Computed properties of Zr2OsCu (P4/mmm)

The starting structure is that of CuZr (Pm-3m), with 1/2 of the Cu replaced by Os in one ordered arrangement.

How was it computed?
We optimised the atoms and lattice with plane-wave PBE in VASP, keeping the symmetry. For comparison we relaxed it with the machine-learned potential MACE-MPA-0.

Computing times, on virtual CPUs of a shared server
Method | k-points | One run
PBE (VASP) | 12×12×6 | 2.2 min on 1 CPU
MACE-MPA-0 | n/a | under 1 s on 1 CPU
One run is the wall time to compute the 4-atom cell from scratch, at fixed geometry with those k-points, plus any analysis of its bands, orbitals and charges, which differs between methods.

The density of states is a broadened average over interpolated bands, and can be 20% or more from the value at the Fermi level itself. The Fermi velocity is from interpolated bands, which at times puts it 10 to 20% too low.

Where are the atoms?
The crystal is tetragonal (P4/mmm). Its primitive cell in fractional coordinates:
a, b, c = 3.261, 3.261, 6.639 Å; α, β, γ = 90°, 90°, 90°
Cu 0 0 0
Zr 0.5 0.5 0.7486
Zr 0.5 0.5 0.2514
Os 0 0 0.5

What does the calculation predict?
Property | PBE | MACE-MPA-0
Formation energy (eV/atom) | −0.344 | −0.330
Volume per atom (Å³) | 17.65 | 17.72
Bulk modulus (GPa) | 154 | 155
Density of states at E_F (states/eV per atom) | 0.81 | n/a
Shear modulus (GPa) | 58 | 52
Debye temperature from elasticity (K) | 306 | 291
Highest phonon at Γ (cm⁻¹) | 239 | 209
Mean Fermi velocity (10⁵ m/s) | 3.2 | n/a

It has no band gap in PBE.

What is known of its stability?
At 0 K, PBE finds no imaginary vibration at the zone centre.